Relaxed structures from a DFT study of Al on Zr's site in ZrO2 (P42/nmc)

They can include metastable forms and reference structures, such as a clean host or a free molecule. Learned potentials proposed many of the starting structures, and made any amorphous part.

A periodic cell (AlO40Zr19, charge -1), relaxed in r2SCAN:
60
Lattice="3.6008 7.2017 -5.2272 3.6008 7.2017 5.2272 7.2017 -3.6008 -5.2272" pbc="T T T"
O 9.93 2.785 -8.113
O 8.107 4.466 -7.582
Zr 6.358 4.495 -6.554
Zr 10.012 4.502 -6.531
O 6.326 2.745 -5.512
O 9.885 2.652 -5.512
O 6.296 6.283 -5.539
O 9.882 6.354 -5.522
O 13.469 9.898 -5.489
O 8.056 0.893 -4.958
O 4.381 4.467 -4.952
O 8.154 4.505 -4.959
O 11.787 8.073 -4.959
O 8.063 8.12 -4.913
Zr 8.113 -0.899 -3.931
Zr 4.507 2.691 -3.916
Zr 8.102 2.698 -3.92
Zr 4.508 6.265 -3.918
Zr 8.093 6.294 -3.928
Zr 11.668 6.293 -3.925
Zr 8.096 9.937 -3.919
Zr 11.703 9.898 -3.923
O 6.3 6.028 -2.991
O 6.304 10.17 -2.99
O 6.339 -1.022 -2.89
O 9.911 2.648 -2.885
O 2.682 2.657 -2.931
O 6.297 2.751 -2.886
O 9.87 6.424 -2.892
O 9.876 9.815 -2.885
O 11.703 8.14 -2.357
O 4.522 0.89 -2.307
O 8.058 0.926 -2.331
O 4.448 4.475 -2.321
O 8.152 4.478 -2.331
O 8.159 11.727 -2.321
O 4.714 8.093 -2.247
O 7.895 8.103 -2.243
Zr 2.704 0.9 -1.311
Zr 6.307 0.952 -1.289
Zr 9.902 4.445 -1.287
Zr 2.647 4.503 -1.328
Zr 6.3 4.602 -1.314
Al 6.304 8.1 -1.305
Zr 9.799 8.099 -1.304
Zr 6.308 11.598 -1.314
O 6.31 6.505 -0.375
O 6.303 9.693 -0.376
O 2.711 2.716 -0.31
O 6.341 2.7 -0.262
O 9.93 6.247 -0.297
O 0.941 0.878 0.311
O 4.624 4.531 0.273
O 8.019 4.526 0.27
O 4.242 8.103 0.368
O 8.37 8.098 0.371
Zr 4.498 6.307 1.309
Zr 8.14 6.304 1.303
O 6.323 6.343 2.296
O 4.484 8.111 2.918

A periodic cell (AlO40Zr19, charge +1), relaxed in r2SCAN:
60
Lattice="3.6008 7.2017 -5.2272 3.6008 7.2017 5.2272 7.2017 -3.6008 -5.2272" pbc="T T T"
O 9.983 2.907 -8.1
O 7.999 4.461 -7.632
Zr 6.232 4.5 -6.565
Zr 9.729 4.526 -6.506
O 6.301 2.735 -5.529
O 9.922 2.696 -5.474
O 6.268 6.284 -5.545
O 9.927 6.344 -5.497
O 13.528 9.867 -5.52
O 8.056 0.973 -5.065
O 4.462 4.449 -5.056
O 8.137 4.537 -5.009
O 8.042 8.122 -4.968
O 11.795 8.093 -5.027
Zr 8.071 -0.784 -4.047
Zr 4.486 6.194 -4.025
Zr 11.709 9.919 -3.951
Zr 4.494 2.696 -3.94
Zr 8.079 2.733 -3.935
Zr 8.034 6.347 -3.893
Zr 11.682 6.401 -3.894
Zr 8.018 9.88 -3.908
O 6.211 10.028 -2.956
O 6.384 -1.175 -2.902
O 2.7 2.633 -2.911
O 9.875 2.668 -2.887
O 6.29 2.766 -2.9
O 6.226 6.185 -2.944
O 9.875 6.471 -2.916
O 9.856 9.795 -2.926
O 4.544 0.824 -2.356
O 8.015 0.907 -2.427
O 4.449 4.484 -2.419
O 8.133 4.547 -2.381
O 11.77 8.15 -2.436
O 8.08 11.694 -2.423
O 7.928 8.111 -2.28
Zr 6.291 4.584 -1.358
Zr 9.873 8.126 -1.371
Zr 6.238 11.568 -1.354
Zr 2.689 0.905 -1.348
Zr 6.302 0.95 -1.285
Zr 2.716 4.538 -1.327
Zr 9.882 4.456 -1.289
O 4.723 8.071 -1.193
Al 6.683 8.073 -0.961
O 2.67 2.738 -0.323
O 6.378 2.714 -0.29
O 9.954 6.299 -0.32
O 6.444 6.372 -0.29
O 6.407 9.775 -0.306
O 4.557 4.487 0.201
O 8.151 4.493 0.234
O 4.496 8.094 0.284
O 8.201 8.079 0.272
O 0.957 0.896 0.406
Zr 4.465 6.185 1.328
Zr 8.11 6.256 1.302
O 6.278 6.318 2.314
O 4.452 8.129 2.852

A periodic cell (AlO40Zr19, charge +3), relaxed in r2SCAN:
60
Lattice="3.6008 7.2017 -5.2272 3.6008 7.2017 5.2272 7.2017 -3.6008 -5.2272" pbc="T T T"
O 9.869 2.734 -8.11
O 8.045 4.546 -7.657
Zr 9.901 4.487 -6.69
Zr 6.283 4.464 -6.521
O 6.131 6.294 -5.572
O 10.207 2.832 -5.494
O 13.483 10.027 -5.513
O 6.169 2.671 -5.382
O 10.038 6.172 -5.374
O 8.069 4.454 -5.066
O 8.252 0.977 -4.99
O 8.124 8.006 -4.992
O 11.974 7.989 -5.005
Zr 8.118 6.209 -3.96
Zr 4.416 6.364 -4.021
Zr 11.694 9.859 -3.976
Zr 8.188 -0.791 -3.852
Zr 8.121 2.721 -3.886
Zr 8.036 9.806 -3.905
Zr 4.591 2.896 -3.712
Zr 11.624 6.442 -3.692
O 6.292 6.185 -3.027
O 9.94 2.628 -2.912
O 6.329 -0.961 -2.818
O 2.71 2.789 -2.82
O 6.372 2.817 -2.795
O 9.819 6.439 -2.771
O 9.856 9.864 -2.844
O 6.32 10.14 -2.813
O 4.586 0.947 -2.38
O 8.036 0.96 -2.379
O 8.181 4.523 -2.387
O 8.191 11.829 -2.423
O 4.523 4.536 -2.343
O 4.636 8.017 -2.319
O 7.905 8.093 -2.319
O 11.671 8.154 -2.347
Al 6.274 7.5 -1.756
Zr 6.322 11.9 -1.455
Zr 2.695 0.906 -1.383
Zr 9.798 8.212 -1.401
Zr 6.312 0.771 -1.254
Zr 6.372 4.396 -1.268
Zr 2.743 4.515 -1.255
Zr 9.884 4.694 -1.207
O 6.288 6.276 -0.406
O 6.303 8.777 -0.285
O 6.417 2.568 -0.214
O 2.735 2.665 -0.214
O 9.652 6.551 -0.17
O 4.572 4.399 0.235
O 7.837 11.631 0.19
O 0.77 1.037 0.294
O 8.059 4.508 0.251
O 7.556 8.371 0.39
O 5.118 8.34 0.457
Zr 4.581 6.18 1.245
Zr 8.082 6.269 1.334
O 6.316 6.461 2.302
O 4.421 8.231 2.887

A periodic cell (AlO40Zr19, atomic moments summing to 0.9 μB), relaxed in r2SCAN:
60
Lattice="3.6008 7.2017 -5.2272 3.6008 7.2017 5.2272 7.2017 -3.6008 -5.2272" pbc="T T T"
O 9.95 2.836 -8.099
O 8.059 4.461 -7.599
Zr 6.304 4.5 -6.556
Zr 9.89 4.518 -6.495
O 6.297 2.732 -5.52
O 9.89 2.664 -5.494
O 6.277 6.286 -5.545
O 9.89 6.367 -5.51
O 13.52 9.891 -5.494
O 8.044 0.945 -5.016
O 4.424 4.445 -5.015
O 8.156 4.524 -4.982
O 8.046 8.127 -4.961
O 11.798 8.094 -4.993
O 4.57 8.094 -4.727
Zr 8.1 -0.794 -3.971
Zr 4.496 6.19 -3.96
Zr 4.496 2.672 -3.941
Zr 8.105 2.73 -3.923
Zr 8.071 6.331 -3.921
Zr 11.685 6.346 -3.922
Zr 8.069 9.914 -3.926
Zr 11.71 9.912 -3.927
O 6.28 6.057 -2.982
O 6.281 10.14 -2.982
O 6.352 -1.081 -2.89
O 2.689 2.63 -2.931
O 9.903 2.644 -2.887
O 6.29 2.761 -2.901
O 9.871 6.436 -2.904
O 9.868 9.797 -2.906
O 4.539 0.873 -2.355
O 8.036 0.915 -2.378
O 4.438 4.477 -2.375
O 8.15 4.487 -2.351
O 11.731 8.134 -2.397
O 8.143 11.724 -2.378
O 7.903 8.1 -2.289
O 4.776 8.088 -1.85
Zr 2.71 0.906 -1.328
Zr 6.302 0.956 -1.293
Zr 2.673 4.52 -1.326
Zr 9.88 4.458 -1.277
Zr 6.288 4.586 -1.341
Zr 9.826 8.105 -1.348
Zr 6.289 11.602 -1.341
Al 6.513 8.087 -1.098
O 2.677 2.728 -0.322
O 6.348 2.708 -0.276
O 9.941 6.279 -0.295
O 6.341 6.43 -0.331
O 6.33 9.746 -0.34
O 4.579 4.508 0.229
O 8.083 4.511 0.252
O 8.21 8.079 0.268
O 4.306 8.103 0.356
Zr 4.499 6.252 1.31
Zr 8.127 6.283 1.299
O 6.313 6.348 2.299
O 4.47 8.117 2.956

A periodic cell (AlO40Zr19, charge +2, atomic moments summing to 0.9 μB), relaxed in r2SCAN:
60
Lattice="3.6008 7.2017 -5.2272 3.6008 7.2017 5.2272 7.2017 -3.6008 -5.2272" pbc="T T T"
O 9.857 2.72 -8.111
O 8.049 4.491 -7.661
Zr 9.877 4.504 -6.672
Zr 6.324 4.44 -6.554
O 10.257 2.848 -5.511
O 6.214 6.226 -5.541
O 13.49 10.007 -5.495
O 6.324 2.744 -5.416
O 10.061 6.203 -5.379
O 8.165 4.466 -5.06
O 11.913 8.055 -4.958
O 8.33 0.981 -4.915
O 8.14 8.017 -4.932
Zr 8.076 6.202 -3.975
Zr 4.407 6.252 -3.987
Zr 11.655 9.938 -3.951
Zr 8.146 -0.862 -3.912
Zr 8.079 2.717 -3.874
Zr 8.018 9.817 -3.891
Zr 4.557 2.719 -3.794
Zr 11.563 6.534 -3.64
O 6.284 6.217 -2.97
O 9.929 2.633 -2.889
O 2.691 2.76 -2.876
O 6.32 -0.935 -2.818
O 6.311 2.79 -2.81
O 9.739 6.467 -2.752
O 9.829 9.827 -2.842
O 6.289 10.165 -2.846
O 4.499 4.544 -2.373
O 8.143 4.493 -2.39
O 8.191 11.833 -2.422
O 4.528 0.941 -2.282
O 8.021 0.982 -2.336
O 4.597 8.033 -2.348
O 11.652 8.139 -2.268
O 7.836 8.159 -2.28
Al 6.23 7.583 -1.716
Zr 6.3 11.868 -1.447
Zr 2.635 0.88 -1.342
Zr 6.315 4.449 -1.293
Zr 2.718 4.525 -1.268
Zr 9.883 4.608 -1.252
Zr 9.667 8.174 -1.289
Zr 6.3 0.817 -1.234
O 6.229 6.35 -0.4
O 6 8.977 -0.403
O 2.744 2.666 -0.257
O 6.409 2.626 -0.223
O 9.96 6.387 -0.192
O 4.574 4.411 0.237
O 8.061 4.571 0.231
O 7.806 11.549 0.18
O 0.925 0.915 0.26
O 8.217 8.172 0.347
O 5.035 8.452 0.378
Zr 4.568 6.176 1.256
Zr 8.133 6.369 1.301
O 6.328 6.472 2.276
O 4.41 8.214 2.825

A periodic cell (AlO40Zr19, charge +3), relaxed in r2SCAN:
60
Lattice="3.6008 7.2017 -5.2272 3.6008 7.2017 5.2272 7.2017 -3.6008 -5.2272" pbc="T T T"
O 9.958 2.898 -8.108
O 7.979 4.454 -7.666
Zr 6.235 4.45 -6.601
Zr 9.692 4.508 -6.577
O 6.112 6.206 -5.553
O 10.146 2.801 -5.502
O 13.515 9.987 -5.513
O 6.298 2.774 -5.407
O 9.982 6.256 -5.357
O 8.131 4.515 -5.067
O 8.198 1.007 -5.006
O 8.042 8.038 -4.982
O 11.93 8.037 -5.008
Zr 4.409 6.114 -4.09
Zr 8.104 -0.773 -3.946
Zr 8.084 2.737 -3.912
Zr 8.094 6.269 -3.935
Zr 8.001 9.831 -3.893
Zr 11.689 9.921 -3.947
Zr 4.567 2.668 -3.81
Zr 11.588 6.514 -3.673
O 6.235 6.303 -2.974
O 9.912 2.657 -2.901
O 2.706 2.767 -2.909
O 9.819 9.818 -2.851
O 6.273 10.151 -2.866
O 6.289 -1.002 -2.798
O 6.324 2.789 -2.811
O 9.784 6.48 -2.748
O 8.142 11.799 -2.493
O 7.993 0.956 -2.41
O 4.504 4.543 -2.446
O 8.127 4.545 -2.399
O 4.53 0.929 -2.329
O 7.911 8.137 -2.322
O 11.709 8.211 -2.349
O 4.705 8.276 -1.853
Al 6.417 7.5 -1.641
Zr 6.262 11.865 -1.494
Zr 6.295 0.811 -1.25
Zr 2.658 0.876 -1.311
Zr 6.312 4.395 -1.293
Zr 2.744 4.513 -1.306
Zr 9.753 8.203 -1.276
Zr 9.849 4.616 -1.231
O 5.436 8.866 -0.645
O 6.272 6.297 -0.352
O 2.676 2.704 -0.275
O 6.42 2.604 -0.219
O 9.932 6.394 -0.184
O 7.754 11.471 0.099
O 4.564 4.4 0.169
O 8.077 4.548 0.23
O 8.125 8.172 0.27
O 0.925 0.914 0.524
O 4.899 8.295 0.575
Zr 4.556 6.16 1.228
Zr 8.094 6.377 1.285
O 6.305 6.427 2.309
O 4.425 8.258 2.969

A periodic cell (AlO96Zr47, charge -1), relaxed in r2SCAN:
144
Lattice="0 -7.2017 10.4544 7.2017 -10.8025 0 7.2017 10.8025 0" pbc="T T T"
O 4.506 -6.308 0.285
O 8.101 -6.298 0.27
O 4.506 -2.705 0.267
O 8.102 -2.694 0.297
O 11.703 -2.694 0.297
O 0.9 0.901 0.295
O 4.504 0.897 0.294
O 8.1 0.9 0.273
O 11.706 0.9 0.273
O 4.502 4.504 0.27
O 8.099 4.495 0.285
O 8.099 8.098 0.267
Zr 8.128 -8.097 1.306
Zr 4.498 -4.5 1.309
Zr 8.107 -4.506 1.312
Zr 11.7 -4.506 1.313
Zr 0.926 -0.903 1.306
Zr 4.477 -0.905 1.306
Zr 8.09 -0.881 1.328
Zr 11.716 -0.88 1.328
Zr 4.476 2.704 1.304
Zr 8.092 2.684 1.323
Zr 11.715 2.685 1.323
Zr 8.107 6.303 1.308
O 6.346 -8.181 2.341
O 9.903 -7.859 2.26
O 2.701 -4.537 2.328
O 6.303 -4.502 2.333
O 9.903 -4.466 2.332
O 2.702 -1.145 2.258
O 9.903 -0.88 2.324
O 6.259 -0.822 2.345
O 13.547 -0.819 2.343
O 6.259 2.619 2.34
O 9.903 2.681 2.321
O 6.303 6.301 2.332
O 4.516 -6.335 2.885
O 8.075 -6.266 2.907
O 0.873 -2.736 2.902
O 4.53 -2.739 2.903
O 8.089 -2.667 2.892
O 11.717 -2.667 2.891
O 8.09 0.899 2.899
O 11.715 0.9 2.899
O 4.53 4.535 2.906
O 8.089 4.466 2.884
O 8.319 -9.903 2.974
O 4.285 0.897 2.974
Zr 6.399 -9.904 3.912
Zr 9.903 -6.423 3.932
Zr 2.702 -6.269 3.932
Zr 6.294 -6.292 3.918
Zr 6.309 -2.712 3.92
Zr 9.903 -2.736 3.936
Zr 13.498 -2.712 3.919
Zr 2.701 -2.582 3.929
Al 2.701 0.899 3.915
Zr 6.205 0.898 3.912
Zr 9.903 0.899 3.904
Zr 6.31 4.511 3.918
O 6.248 -11.743 4.936
O 9.905 -8.329 4.874
O 6.251 -8.063 4.936
O 2.7 -4.468 4.928
O 9.904 -4.535 4.935
O 6.354 -0.941 4.938
O 9.904 -0.907 4.942
O 2.701 -0.676 4.872
O 6.357 2.739 4.935
O 9.903 2.706 4.935
O 6.303 -4.502 4.969
O 13.505 -4.502 4.969
O 4.494 -9.903 5.509
O 4.463 -6.276 5.506
O 8.171 -6.347 5.502
O 11.639 -6.347 5.501
O 0.965 -2.656 5.497
O 4.436 -2.657 5.498
O 8.143 -2.727 5.511
O 11.665 -2.727 5.511
O 8.111 0.899 5.509
O 8.141 4.527 5.506
O 7.838 -9.903 5.583
O 4.768 0.899 5.584
Zr 8.091 -11.675 6.538
Zr 4.503 -8.103 6.509
Zr 8.094 -8.131 6.539
Zr 11.715 -8.131 6.538
Zr 0.911 -4.475 6.526
Zr 4.492 -4.475 6.526
Zr 8.117 -4.526 6.53
Zr 11.691 -4.526 6.53
Zr 4.511 -0.873 6.539
Zr 8.107 -0.901 6.514
Zr 11.702 -0.9 6.514
Zr 8.102 2.699 6.509
O 9.901 -11.716 7.543
O 2.702 -8.096 7.547
O 9.904 -8.098 7.546
O 6.293 -11.713 7.568
O 6.296 -8.093 7.569
O 2.701 -4.49 7.554
O 6.304 -4.5 7.553
O 9.904 -4.517 7.569
O 13.502 -4.5 7.553
O 6.311 -0.911 7.568
O 9.904 -0.897 7.561
O 6.311 2.709 7.57
O 8.097 -13.512 8.117
O 4.504 -9.901 8.113
O 8.113 -9.905 8.143
O 0.901 -6.286 8.119
O 4.501 -6.287 8.12
O 8.099 -6.297 8.12
O 11.708 -6.298 8.12
O 4.508 -2.709 8.117
O 8.112 -2.717 8.121
O 11.695 -2.716 8.121
O 4.491 0.897 8.143
O 8.101 0.902 8.113
Zr 6.293 -13.506 9.147
Zr 2.702 -9.907 9.131
Zr 2.701 -6.308 9.125
Zr 6.299 -6.302 9.149
Zr 9.903 -6.297 9.144
Zr 13.507 -6.301 9.149
Zr 2.701 -2.702 9.137
Zr 6.312 -2.703 9.146
Zr 6.296 -9.902 9.154
Zr 9.903 -9.894 9.178
Zr 9.904 -2.704 9.156
Zr 6.309 0.9 9.154
O 6.301 -15.304 10.176
O 6.302 -11.703 10.175
O 9.902 -11.705 10.172
O 2.702 -8.096 10.151
O 6.304 -8.103 10.18
O 9.903 -8.093 10.177
O 13.503 -8.103 10.181
O 2.701 -4.512 10.151
O 6.304 -4.501 10.176
O 9.904 -4.506 10.178
O 6.302 -0.901 10.175
O 9.903 -0.899 10.174

A periodic cell (AlO96Zr47, charge +1), relaxed in r2SCAN:
144
Lattice="0 -7.2017 10.4544 7.2017 -10.8025 0 7.2017 10.8025 0" pbc="T T T"
O 8.094 -6.21 0.212
O 8.1 -2.671 0.225
O 8.114 0.908 0.25
O 8.097 8.005 0.213
O 4.552 -6.315 0.276
O 4.476 -2.678 0.261
O 11.738 -2.687 0.281
O 4.445 0.902 0.312
O 11.757 0.897 0.27
O 4.453 4.483 0.272
O 8.106 4.476 0.26
O 0.95 0.897 0.526
Zr 8.107 -7.97 1.239
Zr 0.904 -1.036 1.238
Zr 4.501 -4.484 1.271
Zr 11.702 -4.51 1.282
Zr 8.098 -4.436 1.314
Zr 4.418 -0.9 1.348
Zr 8.074 -0.882 1.306
Zr 11.727 -0.894 1.33
Zr 8.074 2.684 1.319
Zr 11.725 2.69 1.327
Zr 8.098 6.244 1.328
Zr 4.417 2.7 1.353
O 9.824 -7.979 2.322
O 2.715 -4.567 2.324
O 6.283 -4.468 2.332
O 9.91 -4.427 2.323
O 2.623 -1.023 2.319
O 9.89 -0.903 2.317
O 6.252 -0.829 2.336
O 6.251 2.647 2.344
O 9.891 2.709 2.321
O 6.285 6.272 2.34
O 6.396 -8.301 2.38
O 13.598 -0.704 2.382
O 4.555 -6.395 2.883
O 8.068 -6.251 2.852
O 0.868 -2.753 2.853
O 4.492 -2.688 2.883
O 8.08 -2.665 2.858
O 11.755 -2.612 2.881
O 8.074 0.905 2.86
O 11.636 0.902 2.873
O 4.489 4.494 2.894
O 8.082 4.473 2.896
O 4.337 0.903 2.997
Zr 9.89 -6.398 3.925
Zr 2.716 -6.291 3.917
Zr 6.317 -6.298 3.934
Zr 6.287 -2.705 3.911
Zr 9.91 -2.714 3.903
Zr 13.515 -2.711 3.935
Zr 2.693 -2.615 3.919
Zr 6.242 0.901 3.901
Zr 9.834 0.902 3.905
Zr 6.28 4.5 3.925
Zr 6.147 -9.901 3.973
O 8.35 -9.907 4.03
Al 3.087 0.898 4.307
O 2.716 -4.49 4.926
O 9.912 -4.513 4.922
O 6.313 -0.91 4.945
O 9.932 -0.889 4.942
O 9.932 2.689 4.947
O 6.319 -11.732 4.996
O 10.023 -8.199 4.976
O 6.325 -8.074 4.996
O 6.343 -4.51 4.952
O 13.533 -4.495 4.963
O 2.826 -0.811 4.971
O 6.307 2.71 4.957
O 4.568 -9.902 5.48
O 8.103 -9.905 5.498
O 4.497 -6.292 5.499
O 8.178 -6.307 5.476
O 11.71 -6.293 5.5
O 0.971 -2.702 5.47
O 4.52 -2.717 5.49
O 8.134 -2.69 5.474
O 11.696 -2.712 5.49
O 4.575 0.897 5.541
O 8.105 0.902 5.467
O 8.133 4.492 5.53
Zr 4.495 -8.085 6.537
Zr 0.917 -4.521 6.54
Zr 4.494 -4.502 6.531
Zr 8.122 -4.467 6.512
Zr 11.708 -4.501 6.529
Zr 4.516 -0.939 6.546
Zr 8.107 -0.889 6.513
Zr 11.704 -0.92 6.529
Zr 8.103 2.678 6.537
Zr 8.106 -11.808 6.586
Zr 11.723 -8.071 6.553
Zr 8.109 -8.004 6.591
O 6.307 -11.727 7.582
O 9.912 -11.736 7.581
O 2.702 -8.099 7.561
O 6.303 -8.084 7.583
O 9.915 -8.076 7.588
O 2.71 -4.493 7.566
O 6.313 -4.518 7.556
O 9.91 -4.524 7.564
O 13.51 -4.49 7.566
O 6.328 -0.9 7.57
O 9.902 -0.895 7.555
O 6.322 2.705 7.584
O 8.107 -9.899 8.026
O 8.105 -13.487 8.08
O 4.513 -9.904 8.088
O 4.497 -6.307 8.129
O 8.104 -6.325 8.097
O 11.724 -6.308 8.119
O 4.52 -2.7 8.103
O 8.113 -2.729 8.095
O 11.697 -2.694 8.1
O 4.497 0.892 8.121
O 8.11 0.898 8.08
O 0.904 -6.28 8.201
Zr 6.29 -13.479 9.144
Zr 2.713 -9.933 9.12
Zr 6.306 -9.873 9.135
Zr 9.904 -9.879 9.14
Zr 2.722 -2.671 9.142
Zr 6.316 -2.727 9.145
Zr 9.907 -2.724 9.146
Zr 6.305 0.868 9.133
Zr 2.714 -6.305 9.183
Zr 6.301 -6.294 9.158
Zr 9.915 -6.301 9.155
Zr 13.489 -6.306 9.184
O 6.352 -15.287 10.188
O 6.274 -11.667 10.17
O 9.926 -11.671 10.172
O 2.649 -8.127 10.164
O 6.297 -8.088 10.183
O 9.937 -8.094 10.189
O 13.554 -8.127 10.19
O 2.646 -4.483 10.168
O 6.289 -4.508 10.189
O 9.95 -4.51 10.186
O 6.268 -0.936 10.176
O 9.94 -0.929 10.165

A periodic cell (AlO96Zr47, charge +3), relaxed in r2SCAN:
144
Lattice="0 -7.2017 10.4544 7.2017 -10.8025 0 7.2017 10.8025 0" pbc="T T T"
O 8.105 -6.248 0.234
O 4.467 -2.728 0.244
O 8.069 -2.677 0.233
O 11.745 0.894 0.248
O 8.076 7.993 0.209
O 4.519 -6.327 0.273
O 11.751 -2.684 0.276
O 4.452 0.903 0.298
O 8.069 0.89 0.26
O 4.435 4.493 0.257
O 8.096 4.462 0.264
O 0.951 0.903 0.549
Zr 0.868 -1.05 1.22
Zr 8.128 -7.982 1.323
Zr 4.483 -4.517 1.287
Zr 8.037 -4.457 1.296
Zr 11.74 -4.506 1.272
Zr 4.514 -0.937 1.273
Zr 8.048 -0.895 1.302
Zr 11.713 -0.903 1.306
Zr 4.416 2.721 1.348
Zr 8.046 2.663 1.313
Zr 11.694 2.688 1.315
Zr 8.094 6.231 1.315
O 9.897 -4.493 2.347
O 6.248 -4.438 2.344
O 2.653 -0.903 2.299
O 9.867 -0.895 2.313
O 9.863 2.71 2.338
O 6.33 -8.239 2.404
O 9.891 -7.862 2.423
O 2.692 -4.558 2.371
O 6.264 -0.89 2.361
O 13.569 -0.684 2.367
O 6.226 2.66 2.384
O 6.319 6.375 2.356
O 8.018 -6.22 2.845
O 4.549 4.608 2.841
O 4.526 -6.382 2.892
O 0.897 -2.682 2.858
O 4.457 -2.68 2.873
O 8.086 -2.696 2.862
O 11.739 -2.59 2.888
O 4.375 0.852 2.92
O 8.03 0.907 2.875
O 11.595 0.902 2.857
O 8.068 4.476 2.892
O 8.35 -9.778 3.406
Al 2.89 0.254 3.646
Zr 9.897 -6.093 3.791
Zr 6.104 -9.91 3.92
Zr 2.697 -6.363 3.918
Zr 2.688 -2.835 3.923
Zr 6.271 -2.732 3.922
Zr 9.893 -2.612 3.872
Zr 6.192 0.905 3.945
Zr 9.786 0.888 3.896
Zr 6.293 4.449 3.907
Zr 6.289 -6.359 3.955
Zr 13.514 -2.748 3.968
O 9.074 -9.194 4.589
O 9.975 -4.362 4.948
O 2.705 -0.973 4.907
O 6.552 -11.638 4.969
O 2.75 -4.585 4.987
O 6.367 -4.565 4.959
O 13.378 -4.602 4.973
O 6.241 -0.901 4.954
O 9.909 -0.885 4.971
O 6.278 2.716 5.022
O 9.915 2.653 4.972
O 6.453 -8.152 5.05
O 11.393 -6.466 5.431
O 4.583 -9.927 5.464
O 4.551 -6.362 5.512
O 8.334 -6.333 5.459
O 0.885 -2.832 5.481
O 4.524 -2.751 5.496
O 8.058 -2.682 5.473
O 11.844 -2.658 5.515
O 4.49 0.935 5.516
O 8.068 0.889 5.474
O 8.118 4.464 5.53
O 8.527 -9.752 5.78
Zr 11.671 -4.552 6.49
Zr 8.092 -4.465 6.51
Zr 4.49 -0.905 6.499
Zr 8.067 -0.902 6.539
Zr 8.101 -11.874 6.555
Zr 4.44 -8.135 6.553
Zr 11.794 -8.144 6.62
Zr 0.891 -4.589 6.609
Zr 4.474 -4.533 6.567
Zr 11.682 -0.921 6.586
Zr 8.102 2.652 6.552
Zr 7.965 -7.926 6.727
O 9.901 -8.034 7.464
O 6.301 -11.717 7.586
O 9.903 -11.71 7.564
O 2.684 -8.117 7.584
O 2.677 -4.476 7.608
O 6.301 -4.532 7.574
O 9.886 -4.548 7.558
O 13.481 -4.485 7.582
O 6.276 -0.892 7.577
O 9.877 -0.918 7.574
O 6.342 2.696 7.643
O 6.185 -8.048 7.677
O 8.091 -13.466 8.083
O 4.478 -9.94 8.087
O 8.048 -9.838 8.079
O 4.438 -6.255 8.145
O 8.051 -6.32 8.136
O 11.744 -6.29 8.083
O 4.498 -2.723 8.102
O 8.089 -2.729 8.087
O 11.671 -2.712 8.104
O 4.485 0.933 8.121
O 8.089 0.872 8.083
O 0.891 -6.267 8.22
Zr 6.274 -13.515 9.137
Zr 2.678 -9.956 9.133
Zr 9.865 -9.896 9.113
Zr 9.92 -6.304 9.113
Zr 6.285 -2.736 9.131
Zr 6.272 -9.915 9.157
Zr 2.688 -6.298 9.228
Zr 6.223 -6.285 9.201
Zr 13.478 -6.286 9.208
Zr 2.712 -2.675 9.157
Zr 9.881 -2.738 9.152
Zr 6.287 0.857 9.154
O 9.929 -8.099 10.139
O 6.348 -15.289 10.222
O 6.284 -11.707 10.194
O 9.91 -11.657 10.178
O 2.638 -8.148 10.171
O 6.237 -8.106 10.228
O 13.563 -8.122 10.211
O 2.651 -4.486 10.238
O 6.265 -4.494 10.22
O 9.922 -4.532 10.186
O 6.253 -0.953 10.195
O 9.908 -0.945 10.195
